Relaxed structures: Pd5Si

One point defect at a time was put into Pd5Si: Si vacancy; Pd vacancy (next to 12 Pd); Pd vacancy (next to 11 Pd and 1 Si). The perfect cell has 36 atoms. Its lattice was held, and the atoms relaxed.

Pd5Si (Cmcm), relaxed in r2SCAN:
{"group": "Cmcm", "cell": {"a": 2.903, "b": 15.847, "c": 7.615}, "sites": [["Pd", "4a", 0, 0, 0], ["Pd", "4c", 0, 0.3903, 0.75], ["Pd", "4c", 0, 0.4303, 0.25], ["Pd", "8f", 0, 0.1797, 0.5548], ["Si", "4c", 0, 0.2344, 0.25]]}

Pd5Si (Cmcm), relaxed in PBEsol:
{"group": "Cmcm", "cell": {"a": 2.856, "b": 15.781, "c": 7.598}, "sites": [["Pd", "4a", 0, 0, 0], ["Pd", "4c", 0, 0.3925, 0.75], ["Pd", "4c", 0, 0.4298, 0.25], ["Pd", "8f", 0, 0.179, 0.5524], ["Si", "4c", 0, 0.2343, 0.25]]}

Pd5Si (Cmcm), relaxed in r2SCAN+D3(BJ):
{"group": "Cmcm", "cell": {"a": 2.876, "b": 15.754, "c": 7.586}, "sites": [["Pd", "4a", 0, 0, 0], ["Pd", "4c", 0, 0.391, 0.75], ["Pd", "4c", 0, 0.4301, 0.25], ["Pd", "8f", 0, 0.1793, 0.5535], ["Si", "4c", 0, 0.2347, 0.25]]}

A neutral Si vacancy in Pd5Si (Cmcm), 36-atom cell, relaxed in r2SCAN:
{"group": "Amm2", "cell": {"a": 7.615, "b": 8.708, "c": 15.847}, "sites": [["Pd", "2a", 0, 0, 0.7258], ["Pd", "2a", 0, 0, 0.9054], ["Pd", "2b", 0.5, 0, 0.7655], ["Pd", "2b", 0.5, 0, 0.9514], ["Pd", "4c", 0.2001, 0, 0.5131], ["Pd", "4c", 0.2551, 0, 0.3333], ["Pd", "4c", 0.3104, 0, 0.1494], ["Pd", "4d", 0, 0.1634, 0.402], ["Pd", "4d", 0, 0.1658, 0.2209], ["Pd", "4e", 0.5, 0.166, 0.4415], ["Pd", "4e", 0.5, 0.1688, 0.2609], ["Pd", "8f", 0.1944, 0.1713, 0.0135], ["Pd", "8f", 0.2505, 0.167, 0.8346], ["Pd", "8f", 0.301, 0.163, 0.6549], ["Si", "2a", 0, 0, 0.0966], ["Si", "4d", 0, 0.1605, 0.5978], ["Si", "4e", 0.5, 0.1892, 0.069]]}

A neutral Si vacancy in Pd5Si (Cmcm), 36-atom cell, relaxed in PBEsol:
{"group": "Amm2", "cell": {"a": 7.598, "b": 8.567, "c": 15.781}, "sites": [["Pd", "2a", 0, 0, 0.7271], ["Pd", "2a", 0, 0, 0.9054], ["Pd", "2b", 0.5, 0, 0.7646], ["Pd", "2b", 0.5, 0, 0.9471], ["Pd", "4c", 0.2052, 0, 0.5124], ["Pd", "4c", 0.2542, 0, 0.3335], ["Pd", "4c", 0.3082, 0, 0.1508], ["Pd", "4d", 0, 0.1633, 0.4035], ["Pd", "4d", 0, 0.1661, 0.2237], ["Pd", "4e", 0.5, 0.1659, 0.4392], ["Pd", "4e", 0.5, 0.1689, 0.261], ["Pd", "8f", 0.1972, 0.1702, 0.0128], ["Pd", "8f", 0.2499, 0.1671, 0.8343], ["Pd", "8f", 0.299, 0.1635, 0.6555], ["Si", "2a", 0, 0, 0.0978], ["Si", "4d", 0, 0.161, 0.5973], ["Si", "4e", 0.5, 0.1886, 0.0685]]}

A neutral Si vacancy in Pd5Si (Cmcm), 36-atom cell, relaxed in r2SCAN+D3(BJ):
{"group": "Amm2", "cell": {"a": 7.586, "b": 8.628, "c": 15.754}, "sites": [["Pd", "2a", 0, 0, 0.7262], ["Pd", "2a", 0, 0, 0.9054], ["Pd", "2b", 0.5, 0, 0.7654], ["Pd", "2b", 0.5, 0, 0.9499], ["Pd", "4c", 0.203, 0, 0.5128], ["Pd", "4c", 0.2546, 0, 0.3332], ["Pd", "4c", 0.3093, 0, 0.15], ["Pd", "4d", 0, 0.1632, 0.4026], ["Pd", "4d", 0, 0.166, 0.2217], ["Pd", "4e", 0.5, 0.1657, 0.4411], ["Pd", "4e", 0.5, 0.1689, 0.261], ["Pd", "8f", 0.1957, 0.1709, 0.0132], ["Pd", "8f", 0.2501, 0.1671, 0.8345], ["Pd", "8f", 0.3005, 0.1628, 0.6551], ["Si", "2a", 0, 0, 0.0968], ["Si", "4d", 0, 0.1604, 0.5972], ["Si", "4e", 0.5, 0.1887, 0.0691]]}

A neutral Pd vacancy (next to 12 Pd) in Pd5Si (Cmcm), 36-atom cell, relaxed in r2SCAN:
{"group": "C2/m", "cell": {"a": 15.847, "b": 8.708, "c": 7.615, "beta": 90.0}, "sites": [["Pd", "2a", 0, 0, 0], ["Pd", "4g", 0, 0.3258, 0], ["Pd", "4h", 0, 0.338, 0.5], ["Pd", "4i", 0.0686, 0.5, 0.2459], ["Pd", "4i", 0.11, 0.5, 0.7514], ["Pd", "4i", 0.18, 0, 0.0586], ["Pd", "4i", 0.1813, 0, 0.4465], ["Pd", "8j", 0.0651, 0.1588, 0.2635], ["Pd", "8j", 0.1109, 0.1664, 0.7523], ["Pd", "8j", 0.1782, 0.3312, 0.4453], ["Pd", "8j", 0.1785, 0.3302, 0.0582], ["Si", "4i", 0.2359, 0, 0.7506], ["Si", "8j", 0.2339, 0.3329, 0.7504]]}

A neutral Pd vacancy (next to 12 Pd) in Pd5Si (Cmcm), 36-atom cell, relaxed in PBEsol:
{"group": "C2/m", "cell": {"a": 15.781, "b": 8.567, "c": 7.598, "beta": 90.0}, "sites": [["Pd", "2a", 0, 0, 0], ["Pd", "4g", 0, 0.3279, 0], ["Pd", "4h", 0, 0.3367, 0.5], ["Pd", "4i", 0.0692, 0.5, 0.2476], ["Pd", "4i", 0.1076, 0.5, 0.751], ["Pd", "4i", 0.1791, 0, 0.0562], ["Pd", "4i", 0.1807, 0, 0.4477], ["Pd", "8j", 0.0658, 0.1594, 0.262], ["Pd", "8j", 0.1086, 0.1665, 0.7521], ["Pd", "8j", 0.1776, 0.3312, 0.4473], ["Pd", "8j", 0.178, 0.3307, 0.0561], ["Si", "4i", 0.2352, 0, 0.7503], ["Si", "8j", 0.2336, 0.3329, 0.7508]]}

A neutral Pd vacancy (next to 12 Pd) in Pd5Si (Cmcm), 36-atom cell, relaxed in r2SCAN+D3(BJ):
{"group": "C2/m", "cell": {"a": 15.754, "b": 8.628, "c": 7.586, "beta": 90.0}, "sites": [["Pd", "2a", 0, 0, 0], ["Pd", "4g", 0, 0.3259, 0], ["Pd", "4h", 0, 0.3376, 0.5], ["Pd", "4i", 0.0687, 0.5, 0.2462], ["Pd", "4i", 0.1092, 0.5, 0.7515], ["Pd", "4i", 0.1795, 0, 0.0575], ["Pd", "4i", 0.1808, 0, 0.4478], ["Pd", "8j", 0.065, 0.1585, 0.264], ["Pd", "8j", 0.1101, 0.1662, 0.7515], ["Pd", "8j", 0.1779, 0.3313, 0.4461], ["Pd", "8j", 0.1781, 0.3301, 0.057], ["Si", "4i", 0.236, 0, 0.7509], ["Si", "8j", 0.2341, 0.3329, 0.7504]]}

A neutral Pd vacancy (next to 11 Pd and 1 Si) in Pd5Si (Cmcm), 36-atom cell, relaxed in r2SCAN:
{"group": "Amm2", "cell": {"a": 7.615, "b": 8.708, "c": 15.847}, "sites": [["Pd", "2a", 0, 0, 0.7256], ["Pd", "2a", 0, 0, 0.9013], ["Pd", "2b", 0.5, 0, 0.9478], ["Pd", "4c", 0.1931, 0, 0.5113], ["Pd", "4c", 0.2513, 0, 0.3334], ["Pd", "4c", 0.3037, 0, 0.1527], ["Pd", "4d", 0, 0.168, 0.2224], ["Pd", "4d", 0, 0.173, 0.3986], ["Pd", "4e", 0.5, 0.165, 0.2621], ["Pd", "4e", 0.5, 0.1677, 0.4426], ["Pd", "8f", 0.1946, 0.1688, 0.0134], ["Pd", "8f", 0.2659, 0.1567, 0.8326], ["Pd", "8f", 0.3073, 0.1609, 0.6565], ["Si", "2a", 0, 0, 0.0979], ["Si", "2b", 0.5, 0, 0.567], ["Si", "4d", 0, 0.1636, 0.5997], ["Si", "4e", 0.5, 0.1718, 0.0707]]}

A neutral Pd vacancy (next to 11 Pd and 1 Si) in Pd5Si (Cmcm), 36-atom cell, relaxed in PBEsol:
{"group": "Amm2", "cell": {"a": 7.598, "b": 8.567, "c": 15.781}, "sites": [["Pd", "2a", 0, 0, 0.7271], ["Pd", "2a", 0, 0, 0.9015], ["Pd", "2b", 0.5, 0, 0.9438], ["Pd", "4c", 0.1951, 0, 0.5114], ["Pd", "4c", 0.251, 0, 0.3335], ["Pd", "4c", 0.3013, 0, 0.1538], ["Pd", "4d", 0, 0.1681, 0.2251], ["Pd", "4d", 0, 0.1719, 0.4], ["Pd", "4e", 0.5, 0.1649, 0.2622], ["Pd", "4e", 0.5, 0.1676, 0.4403], ["Pd", "8f", 0.1973, 0.1681, 0.0125], ["Pd", "8f", 0.2635, 0.1583, 0.8322], ["Pd", "8f", 0.306, 0.1617, 0.657], ["Si", "2a", 0, 0, 0.0984], ["Si", "2b", 0.5, 0, 0.5669], ["Si", "4d", 0, 0.1652, 0.5999], ["Si", "4e", 0.5, 0.1702, 0.0698]]}

A neutral Pd vacancy (next to 11 Pd and 1 Si) in Pd5Si (Cmcm), 36-atom cell, relaxed in r2SCAN+D3(BJ):
{"group": "Amm2", "cell": {"a": 7.586, "b": 8.628, "c": 15.754}, "sites": [["Pd", "2a", 0, 0, 0.7262], ["Pd", "2a", 0, 0, 0.9014], ["Pd", "2b", 0.5, 0, 0.9466], ["Pd", "4c", 0.194, 0, 0.5112], ["Pd", "4c", 0.2513, 0, 0.3334], ["Pd", "4c", 0.3024, 0, 0.1532], ["Pd", "4d", 0, 0.1682, 0.2233], ["Pd", "4d", 0, 0.1729, 0.3988], ["Pd", "4e", 0.5, 0.1651, 0.262], ["Pd", "4e", 0.5, 0.1676, 0.4419], ["Pd", "8f", 0.1959, 0.1687, 0.013], ["Pd", "8f", 0.266, 0.1567, 0.8324], ["Pd", "8f", 0.3067, 0.1608, 0.6569], ["Si", "2a", 0, 0, 0.0978], ["Si", "2b", 0.5, 0, 0.5671], ["Si", "4d", 0, 0.164, 0.5996], ["Si", "4e", 0.5, 0.1714, 0.0708]]}
